Relaxed structures: SrRhGa6

One point defect at a time was put into SrRhGa6: Ga vacancy (5-fold site); Rh vacancy. The perfect cell has 32 atoms. Its lattice was held, and the atoms relaxed.

SrRhGa6 (P4/mmm), relaxed in PBEsol:
{"group": "P4/mmm", "cell": {"a": 4.282, "c": 8.209}, "sites": [["Ga", "2h", 0.5, 0.5, 0.1498], ["Ga", "4i", 0, 0.5, 0.3348], ["Rh", "1b", 0, 0, 0.5], ["Sr", "1a", 0, 0, 0]]}

SrRhGa6 (P4/mmm), relaxed in r2SCAN+SOC:
{"group": "P4/mmm", "cell": {"a": 4.318, "c": 8.204}, "sites": [["Ga", "2h", 0.5, 0.5, 0.1509], ["Ga", "4i", 0, 0.5, 0.3355], ["Rh", "1b", 0, 0, 0.5], ["Sr", "1a", 0, 0, 0]]}

A neutral Ga vacancy (5-fold site) in SrRhGa6 (P4/mmm), 32-atom cell, relaxed in r2SCAN:
{"group": "I4mm", "cell": {"a": 8.636, "c": 16.406}, "sites": [["Ga", "2a", 0, 0, 0.1796], ["Ga", "2a", 0, 0, 0.6766], ["Ga", "2a", 0, 0, 0.8271], ["Ga", "4b", 0, 0.5, 0.1742], ["Ga", "4b", 0, 0.5, 0.3257], ["Ga", "8d", 0, 0.2432, 0.4168], ["Ga", "8d", 0, 0.2459, 0.0808], ["Ga", "8d", 0, 0.2494, 0.5838], ["Ga", "8d", 0, 0.2522, 0.9172], ["Rh", "8c", 0.2473, 0.2473, 0.4989], ["Sr", "8c", 0.2481, 0.2481, 0.2507]]}

A neutral Ga vacancy (5-fold site) in SrRhGa6 (P4/mmm), 32-atom cell, relaxed in PBEsol:
{"group": "I4mm", "cell": {"a": 8.563, "c": 16.419}, "sites": [["Ga", "2a", 0, 0, 0.1853], ["Ga", "2a", 0, 0, 0.6765], ["Ga", "2a", 0, 0, 0.8263], ["Ga", "4b", 0, 0.5, 0.1746], ["Ga", "4b", 0, 0.5, 0.3251], ["Ga", "8d", 0, 0.2411, 0.4151], ["Ga", "8d", 0, 0.2445, 0.0818], ["Ga", "8d", 0, 0.25, 0.5834], ["Ga", "8d", 0, 0.2526, 0.9173], ["Rh", "8c", 0.2477, 0.2477, 0.4989], ["Sr", "8c", 0.2492, 0.2492, 0.2505]]}

A neutral Ga vacancy (5-fold site) in SrRhGa6 (P4/mmm), 32-atom cell, relaxed in r2SCAN+SOC:
{"group": "I4mm", "cell": {"a": 8.635, "c": 16.407}, "sites": [["Ga", "2a", 0, 0, 0.1796], ["Ga", "2a", 0, 0, 0.6766], ["Ga", "2a", 0, 0, 0.8271], ["Ga", "4b", 0, 0.5, 0.1742], ["Ga", "4b", 0, 0.5, 0.3257], ["Ga", "8d", 0, 0.2432, 0.4168], ["Ga", "8d", 0, 0.246, 0.0807], ["Ga", "8d", 0, 0.2493, 0.5838], ["Ga", "8d", 0, 0.2523, 0.9172], ["Rh", "8c", 0.2473, 0.2473, 0.4989], ["Sr", "8c", 0.2481, 0.2481, 0.2507]]}

A neutral Rh vacancy in SrRhGa6 (P4/mmm), 32-atom cell, relaxed in r2SCAN:
{"group": "I4/mmm", "cell": {"a": 8.636, "c": 16.406}, "sites": [["Ga", "16m", 0.25, 0.25, 0.3265], ["Ga", "16n", 0, 0.2463, 0.081], ["Ga", "16n", 0, 0.2499, 0.4176], ["Rh", "2b", 0, 0, 0.5], ["Rh", "4c", 0, 0.5, 0], ["Sr", "4d", 0, 0.5, 0.25], ["Sr", "4e", 0, 0, 0.2527]]}

A neutral Rh vacancy in SrRhGa6 (P4/mmm), 32-atom cell, relaxed in PBEsol:
{"group": "I4/mmm", "cell": {"a": 8.563, "c": 16.419}, "sites": [["Ga", "16m", 0.2499, 0.2499, 0.1742], ["Ga", "16n", 0, 0.2442, 0.0809], ["Ga", "16n", 0, 0.2503, 0.4173], ["Rh", "2b", 0, 0, 0.5], ["Rh", "4c", 0, 0.5, 0], ["Sr", "4d", 0, 0.5, 0.25], ["Sr", "4e", 0, 0, 0.2532]]}

A neutral Rh vacancy in SrRhGa6 (P4/mmm), 32-atom cell, relaxed in r2SCAN+SOC:
{"group": "I4/mmm", "cell": {"a": 8.635, "c": 16.407}, "sites": [["Ga", "16m", 0.25, 0.25, 0.3265], ["Ga", "16n", 0, 0.2464, 0.081], ["Ga", "16n", 0, 0.2499, 0.4176], ["Rh", "2b", 0, 0, 0.5], ["Rh", "4c", 0, 0.5, 0], ["Sr", "4d", 0, 0.5, 0.25], ["Sr", "4e", 0, 0, 0.2527]]}
